Relaxed structures: NbPt3Al2

Films of NbPt3Al2 were cut with (110) or (101) faces. Each has the bulk's composition, and bare surfaces. Indices refer to the conventional cell of the ordered crystal (P4/mmm). On the tetragonal axes of the simpler crystal in which Al and Nb aren't told apart, (110) is of the type {110} and (101) is of the type {301}. The in-plane lattice was held at the bulk's, and all atoms relaxed.

NbPt3Al2 (P4/mmm), relaxed in PBEsol:
{"group": "P4/mmm", "cell": {"a": 2.819, "c": 11.146}, "sites": [["Al", "2g", 0, 0, 0.3387], ["Nb", "1a", 0, 0, 0], ["Pt", "1d", 0.5, 0.5, 0.5], ["Pt", "2h", 0.5, 0.5, 0.184]]}

The (110) surface of NbPt3Al2 (P4/mmm), 8.0 Å film, relaxed in r2SCAN:
24
Lattice="11.1868 0 0 0 4.001 0 0 0 18.974" pbc="T T F"
Al 3.868 2.001 6.255
Al 7.319 2.001 6.255
Pt 5.593 0 6.538
Pt 2.297 0 6.56
Pt 8.89 0 6.56
Nb 0 2.001 6.598
Nb 0 0 8.416
Al 3.842 0 8.467
Al 7.344 0 8.467
Pt 2.033 2.001 8.502
Pt 5.593 2.001 8.516
Pt 9.153 2.001 8.502
Pt 2.033 0 10.472
Pt 5.593 0 10.458
Pt 9.153 0 10.472
Al 3.842 2.001 10.508
Al 7.344 2.001 10.508
Nb 0 2.001 10.558
Nb 0 0 12.377
Pt 2.297 2.001 12.414
Pt 5.593 2.001 12.436
Pt 8.89 2.001 12.414
Al 3.868 0 12.719
Al 7.319 0 12.719

The (110) surface of NbPt3Al2 (P4/mmm), 8.0 Å film, relaxed in PBEsol:
24
Lattice="11.146 0 0 0 3.9862 0 0 0 18.974" pbc="T T F"
Al 3.823 1.993 6.262
Al 7.324 1.993 6.262
Pt 2.213 0 6.587
Pt 5.573 0 6.551
Pt 8.933 0 6.587
Nb 0 1.993 6.599
Nb 0 0 8.432
Al 3.822 0 8.463
Al 7.324 0 8.463
Pt 2.008 1.993 8.512
Pt 5.573 1.993 8.519
Pt 9.138 1.993 8.512
Pt 2.008 0 10.463
Pt 5.573 0 10.455
Pt 9.138 0 10.463
Nb 0 1.993 10.542
Al 3.822 1.993 10.511
Al 7.324 1.993 10.511
Nb 0 0 12.375
Pt 2.213 1.993 12.387
Pt 5.573 1.993 12.423
Pt 8.933 1.993 12.387
Al 3.823 0 12.712
Al 7.324 0 12.712

The (101) surface of NbPt3Al2 (P4/mmm), 10.9 Å film, relaxed in r2SCAN:
24
Lattice="11.539 0 0 0 2.8291 0 0 0 23.0408" pbc="T T F"
Pt 2.003 1.415 6.283
Al 7.72 0 6.57
Pt 5.672 1.415 7.116
Nb 0.116 0 7.582
Al 3.505 0 7.694
Pt 9.323 1.415 7.939
Al 6.364 0 9.095
Pt 1.162 1.415 9.655
Pt 4.143 1.415 9.856
Nb 10.344 0 10.236
Pt 7.871 1.415 10.634
Al 2.482 0 11.354
Al 5.603 0 11.687
Pt 0.214 1.415 12.406
Nb 9.28 0 12.805
Pt 3.942 1.415 13.185
Pt 6.923 1.415 13.386
Al 1.721 0 13.945
Pt 10.301 1.415 15.102
Al 4.579 0 15.347
Nb 7.969 0 15.459
Pt 2.413 1.415 15.925
Al 0.365 0 16.471
Pt 6.082 1.415 16.757

The (101) surface of NbPt3Al2 (P4/mmm), 10.9 Å film, relaxed in PBEsol:
24
Lattice="11.4969 0 0 0 2.8187 0 0 0 23.0408" pbc="T T F"
Pt 1.821 1.409 6.329
Al 7.417 0 6.6
Pt 5.378 1.409 7.3
Nb 11.388 0 7.556
Al 3.151 0 7.934
Pt 9.055 1.409 8.017
Al 6.376 0 9.151
Pt 1.145 1.409 9.536
Pt 4.115 1.409 9.993
Nb 10.27 0 10.21
Pt 7.854 1.409 10.748
Al 2.377 0 11.313
Al 5.678 0 11.728
Pt 0.201 1.409 12.293
Nb 9.282 0 12.831
Pt 3.941 1.409 13.048
Pt 6.91 1.409 13.504
Al 1.679 0 13.89
Pt 10.497 1.409 15.024
Al 4.904 0 15.107
Nb 8.164 0 15.485
Pt 2.677 1.409 15.741
Al 0.638 0 16.44
Pt 6.234 1.409 16.712
